Relaxed structures: SrZn2O3

In SrZn2O3, every Sr atom was replaced by Mg, Ca or Ba. Each began in the structure of SrZn2O3, and the atoms and the lattice relaxed within its symmetry.

SrZn2O3 (Immm), relaxed in HSE06 (VASP):
{"group": "Immm", "cell": {"a": 3.332, "b": 4.282, "c": 10.474}, "sites": [["O", "2c", 0, 0, 0.5], ["O", "4j", 0, 0.5, 0.3018], ["Sr", "2a", 0, 0, 0], ["Zn", "4i", 0, 0, 0.3117]]}

SrZn2O3 (Immm), relaxed in LDA (VASP):
{"group": "Immm", "cell": {"a": 3.271, "b": 4.214, "c": 10.305}, "sites": [["O", "2c", 0, 0, 0.5], ["O", "4j", 0, 0.5, 0.3023], ["Sr", "2a", 0, 0, 0], ["Zn", "4i", 0, 0, 0.3121]]}

SrZn2O3 (Immm), relaxed in PBEsol+D3 (SIESTA):
{"group": "Immm", "cell": {"a": 3.28, "b": 4.213, "c": 10.444}, "sites": [["O", "2c", 0, 0, 0.5], ["O", "4j", 0, 0.5, 0.3037], ["Sr", "2a", 0, 0, 0], ["Zn", "4i", 0, 0, 0.3121]]}

MgZn2O3 (Immm), unstable to distortion according to a learned potential, relaxed in HSE06 (VASP):
{"group": "Immm", "cell": {"a": 2.933, "b": 4.504, "c": 9.684}, "sites": [["Mg", "2a", 0, 0, 0], ["O", "2c", 0, 0, 0.5], ["O", "4j", 0, 0.5, 0.3338], ["Zn", "4i", 0, 0, 0.3099]]}

MgZn2O3 (Immm), unstable to distortion according to a learned potential, relaxed in PBEsol (Quantum ESPRESSO):
{"group": "Immm", "cell": {"a": 2.923, "b": 4.43, "c": 9.738}, "sites": [["Mg", "2a", 0, 0, 0], ["O", "2c", 0, 0, 0.5], ["O", "4j", 0, 0.5, 0.3333], ["Zn", "4i", 0, 0, 0.3103]]}

MgZn2O3 (Immm), unstable to distortion according to a learned potential, relaxed in r2SCAN (VASP):
{"group": "Immm", "cell": {"a": 2.923, "b": 4.486, "c": 9.687}, "sites": [["Mg", "2a", 0, 0, 0], ["O", "2c", 0, 0, 0.5], ["O", "4j", 0, 0.5, 0.3342], ["Zn", "4i", 0, 0, 0.3097]]}

MgZn2O3 (Immm), unstable to distortion according to a learned potential, relaxed in LDA (VASP):
{"group": "Immm", "cell": {"a": 2.888, "b": 4.386, "c": 9.641}, "sites": [["Mg", "2a", 0, 0, 0], ["O", "2c", 0, 0, 0.5], ["O", "4j", 0, 0.5, 0.3337], ["Zn", "4i", 0, 0, 0.3101]]}

MgZn2O3 (Immm), unstable to distortion according to a learned potential, relaxed in PBEsol+D3 (SIESTA) (doubtful: it relaxed to a cell whose proportions differ from the given one's by over 8%):
{"group": "Immm", "cell": {"a": 2.912, "b": 4.253, "c": 9.949}, "sites": [["Mg", "2a", 0, 0, 0], ["O", "2c", 0, 0, 0.5], ["O", "4j", 0, 0.5, 0.3313], ["Zn", "4i", 0, 0, 0.3117]]}

CaZn2O3 (Immm), unstable to distortion according to a learned potential, relaxed in LDA (VASP):
{"group": "Immm", "cell": {"a": 3.1, "b": 4.19, "c": 10.182}, "sites": [["Ca", "2a", 0, 0, 0], ["O", "2c", 0, 0, 0.5], ["O", "4j", 0, 0.5, 0.3147], ["Zn", "4i", 0, 0, 0.3125]]}

CaZn2O3 (Immm), unstable to distortion according to a learned potential, relaxed in PBEsol+D3 (SIESTA):
{"group": "Immm", "cell": {"a": 3.11, "b": 4.182, "c": 10.344}, "sites": [["Ca", "2a", 0, 0, 0], ["O", "2c", 0, 0, 0.5], ["O", "4j", 0, 0.5, 0.3152], ["Zn", "4i", 0, 0, 0.3127]]}

BaZn2O3 (Immm), relaxed in PBEsol (Quantum ESPRESSO):
{"group": "Immm", "cell": {"a": 3.51, "b": 4.304, "c": 10.453}, "sites": [["Ba", "2a", 0, 0, 0], ["O", "2c", 0, 0, 0.5], ["O", "4j", 0, 0.5, 0.2869], ["Zn", "4i", 0, 0, 0.3114]]}

BaZn2O3 (Immm), relaxed in PBEsol+D3 (SIESTA):
{"group": "Immm", "cell": {"a": 3.495, "b": 4.254, "c": 10.465}, "sites": [["Ba", "2a", 0, 0, 0], ["O", "2c", 0, 0, 0.5], ["O", "4j", 0, 0.5, 0.2884], ["Zn", "4i", 0, 0, 0.3115]]}

BaZn2O3 (Immm), held on the lattice of SrZn2O3, relaxed in HSE06 (VASP):
{"group": "Immm", "cell": {"a": 3.332, "b": 4.282, "c": 10.474}, "sites": [["Ba", "2a", 0, 0, 0], ["O", "2c", 0, 0, 0.5], ["O", "4j", 0, 0.5, 0.2928], ["Zn", "4i", 0, 0, 0.3124]]}

BaZn2O3 (Immm), held on the lattice of SrZn2O3, relaxed in PBEsol (Quantum ESPRESSO):
{"group": "Immm", "cell": {"a": 3.301, "b": 4.255, "c": 10.412}, "sites": [["Ba", "2a", 0, 0, 0], ["O", "2c", 0, 0, 0.5], ["O", "4j", 0, 0.5, 0.2926], ["Zn", "4i", 0, 0, 0.3131]]}

BaZn2O3 (Immm), held on the lattice of SrZn2O3, relaxed in LDA (VASP):
{"group": "Immm", "cell": {"a": 3.271, "b": 4.214, "c": 10.305}, "sites": [["Ba", "2a", 0, 0, 0], ["O", "2c", 0, 0, 0.5], ["O", "4j", 0, 0.5, 0.2928], ["Zn", "4i", 0, 0, 0.3132]]}

BaZn2O3 (Immm), held on the lattice of SrZn2O3, relaxed in PBEsol+D3 (SIESTA):
{"group": "Immm", "cell": {"a": 3.28, "b": 4.213, "c": 10.444}, "sites": [["Ba", "2a", 0, 0, 0], ["O", "2c", 0, 0, 0.5], ["O", "4j", 0, 0.5, 0.2941], ["Zn", "4i", 0, 0, 0.3132]]}
